Relaxed structures: LaCu2

In LaCu2, every Cu atom was replaced by Ga or Hg. Each began in the structure of LaCu2, and the atoms and the lattice relaxed within its symmetry.

LaCu2 (P6/mmm), relaxed in r2SCAN+D4 (VASP):
{"group": "P6/mmm", "cell": {"a": 4.297, "c": 3.815}, "sites": [["Cu", "2d", "1/3", "2/3", 0.5], ["La", "1a", 0, 0, 0]]}

LaCu2 (P6/mmm), relaxed in RPBE (SIESTA):
{"group": "P6/mmm", "cell": {"a": 4.381, "c": 3.893}, "sites": [["Cu", "2d", "1/3", "2/3", 0.5], ["La", "1a", 0, 0, 0]]}

LaGa2 (P6/mmm), relaxed in PBEsol (Quantum ESPRESSO):
{"group": "P6/mmm", "cell": {"a": 4.272, "c": 4.374}, "sites": [["Ga", "2d", "1/3", "2/3", 0.5], ["La", "1a", 0, 0, 0]]}

LaGa2 (P6/mmm), relaxed in RPBE (SIESTA):
{"group": "P6/mmm", "cell": {"a": 4.396, "c": 4.501}, "sites": [["Ga", "2d", "1/3", "2/3", 0.5], ["La", "1a", 0, 0, 0]]}

LaHg2 (P6/mmm), relaxed in PBEsol (Quantum ESPRESSO):
{"group": "P6/mmm", "cell": {"a": 4.988, "c": 3.517}, "sites": [["Hg", "2d", "1/3", "2/3", 0.5], ["La", "1a", 0, 0, 0]]}

LaHg2 (P6/mmm), relaxed in r2SCAN+D4 (VASP):
{"group": "P6/mmm", "cell": {"a": 5.003, "c": 3.64}, "sites": [["Hg", "2d", "1/3", "2/3", 0.5], ["La", "1a", 0, 0, 0]]}

LaGa2 (P6/mmm), held on the lattice of LaCu2, relaxed in PBEsol (Quantum ESPRESSO):
{"group": "P6/mmm", "cell": {"a": 4.27, "c": 3.735}, "sites": [["Ga", "2d", "1/3", "2/3", 0.5], ["La", "1a", 0, 0, 0]]}

LaGa2 (P6/mmm), held on the lattice of LaCu2, relaxed in PBE (VASP):
{"group": "P6/mmm", "cell": {"a": 4.348, "c": 3.844}, "sites": [["Ga", "2d", "1/3", "2/3", 0.5], ["La", "1a", 0, 0, 0]]}

LaGa2 (P6/mmm), held on the lattice of LaCu2, relaxed in RPBE (SIESTA):
{"group": "P6/mmm", "cell": {"a": 4.381, "c": 3.893}, "sites": [["Ga", "2d", "1/3", "2/3", 0.5], ["La", "1a", 0, 0, 0]]}
